Relaxed structures: V2MoAu

One point defect at a time was put into V2MoAu: V vacancy; V-on-Mo antisite; V-on-Au antisite. The perfect cell has 32 atoms. Its lattice was held, and the atoms relaxed.

A neutral V vacancy in V2MoAu (P4/mmm), 32-atom cell, relaxed in r2SCAN:
{"group": "I4mm", "cell": {"a": 8.889, "c": 12.022}, "sites": [["Au", "8d", 0, 0.242, 0.753], ["Au", "8d", 0, 0.248, 0.2492], ["Mo", "8d", 0, 0.249, 0.998], ["Mo", "8d", 0, 0.2512, 0.5004], ["V", "2a", 0, 0, 0.1104], ["V", "2a", 0, 0, 0.3879], ["V", "2a", 0, 0, 0.612], ["V", "4b", 0, 0.5, 0.1165], ["V", "4b", 0, 0.5, 0.3877], ["V", "8c", 0.2487, 0.2487, 0.1117], ["V", "8c", 0.2497, 0.2497, 0.8864]]}

A neutral V vacancy in V2MoAu (P4/mmm), 32-atom cell, relaxed in PBEsol:
{"group": "I4mm", "cell": {"a": 8.835, "c": 11.928}, "sites": [["Au", "8d", 0, 0.2398, 0.7536], ["Au", "8d", 0, 0.2472, 0.2489], ["Mo", "8d", 0, 0.2486, 0.9976], ["Mo", "8d", 0, 0.2515, 0.5005], ["V", "2a", 0, 0, 0.1096], ["V", "2a", 0, 0, 0.388], ["V", "2a", 0, 0, 0.6117], ["V", "4b", 0, 0.5, 0.1174], ["V", "4b", 0, 0.5, 0.3871], ["V", "8c", 0.249, 0.249, 0.1119], ["V", "8c", 0.2499, 0.2499, 0.3863]]}

A neutral V vacancy in V2MoAu (P4/mmm), 32-atom cell, relaxed in r2SCAN+D3(BJ)-ATM:
{"group": "I4mm", "cell": {"a": 8.868, "c": 11.984}, "sites": [["Au", "8d", 0, 0.2418, 0.7531], ["Au", "8d", 0, 0.2477, 0.2492], ["Mo", "8d", 0, 0.2489, 0.9979], ["Mo", "8d", 0, 0.2513, 0.5005], ["V", "2a", 0, 0, 0.1103], ["V", "2a", 0, 0, 0.3878], ["V", "2a", 0, 0, 0.612], ["V", "4b", 0, 0.5, 0.1168], ["V", "4b", 0, 0.5, 0.3874], ["V", "8c", 0.2487, 0.2487, 0.1119], ["V", "8c", 0.2496, 0.2496, 0.8863]]}

A neutral V-on-Mo antisite in V2MoAu (P4/mmm), 32-atom cell, relaxed in r2SCAN:
{"group": "I4/mmm", "cell": {"a": 8.889, "c": 12.022}, "sites": [["Au", "4d", 0, 0.5, 0.25], ["Au", "4e", 0, 0, 0.2501], ["Au", "8f", 0.25, 0.25, 0.25], ["Mo", "2b", 0, 0, 0.5], ["Mo", "4c", 0, 0.5, 0], ["Mo", "8h", 0.2486, 0.2486, 0], ["V", "2a", 0, 0, 0], ["V", "16n", 0, 0.247, 0.1128], ["V", "16n", 0, 0.2512, 0.3871]]}

A neutral V-on-Mo antisite in V2MoAu (P4/mmm), 32-atom cell, relaxed in PBEsol:
{"group": "I4/mmm", "cell": {"a": 8.835, "c": 11.928}, "sites": [["Au", "4d", 0, 0.5, 0.25], ["Au", "4e", 0, 0, 0.2502], ["Au", "8f", 0.25, 0.25, 0.25], ["Mo", "2b", 0, 0, 0.5], ["Mo", "4c", 0, 0.5, 0], ["Mo", "8h", 0.2486, 0.2486, 0], ["V", "2a", 0, 0, 0], ["V", "16n", 0, 0.247, 0.113], ["V", "16n", 0, 0.2511, 0.3869]]}

A neutral V-on-Mo antisite in V2MoAu (P4/mmm), 32-atom cell, relaxed in r2SCAN+D3(BJ)-ATM:
{"group": "I4/mmm", "cell": {"a": 8.868, "c": 11.984}, "sites": [["Au", "4d", 0, 0.5, 0.25], ["Au", "4e", 0, 0, 0.2499], ["Au", "8f", 0.25, 0.25, 0.25], ["Mo", "2b", 0, 0, 0.5], ["Mo", "4c", 0, 0.5, 0], ["Mo", "8h", 0.2486, 0.2486, 0], ["V", "2a", 0, 0, 0], ["V", "16n", 0, 0.2471, 0.1128], ["V", "16n", 0, 0.2511, 0.387]]}

A neutral V-on-Au antisite in V2MoAu (P4/mmm), 32-atom cell, relaxed in r2SCAN:
{"group": "I4/mmm", "cell": {"a": 8.889, "c": 12.022}, "sites": [["Au", "2a", 0, 0, 0], ["Au", "4c", 0, 0.5, 0], ["Au", "8h", 0.2433, 0.2433, 0.5], ["Mo", "4d", 0, 0.5, 0.25], ["Mo", "4e", 0, 0, 0.2465], ["Mo", "8f", 0.25, 0.25, 0.25], ["V", "2b", 0, 0, 0.5], ["V", "16n", 0, 0.2433, 0.3655], ["V", "16n", 0, 0.2509, 0.1343]]}

A neutral V-on-Au antisite in V2MoAu (P4/mmm), 32-atom cell, relaxed in PBEsol:
{"group": "I4/mmm", "cell": {"a": 8.835, "c": 11.928}, "sites": [["Au", "2a", 0, 0, 0], ["Au", "4c", 0, 0.5, 0], ["Au", "8h", 0.2438, 0.2438, 0.5], ["Mo", "4d", 0, 0.5, 0.25], ["Mo", "4e", 0, 0, 0.2465], ["Mo", "8f", 0.25, 0.25, 0.25], ["V", "2b", 0, 0, 0.5], ["V", "16n", 0, 0.243, 0.3654], ["V", "16n", 0, 0.2509, 0.1343]]}

A neutral V-on-Au antisite in V2MoAu (P4/mmm), 32-atom cell, relaxed in r2SCAN+D3(BJ)-ATM:
{"group": "I4/mmm", "cell": {"a": 8.868, "c": 11.984}, "sites": [["Au", "2a", 0, 0, 0], ["Au", "4c", 0, 0.5, 0], ["Au", "8h", 0.2436, 0.2436, 0.5], ["Mo", "4d", 0, 0.5, 0.25], ["Mo", "4e", 0, 0, 0.2465], ["Mo", "8f", 0.25, 0.25, 0.25], ["V", "2b", 0, 0, 0.5], ["V", "16n", 0, 0.2433, 0.3658], ["V", "16n", 0, 0.2508, 0.1343]]}
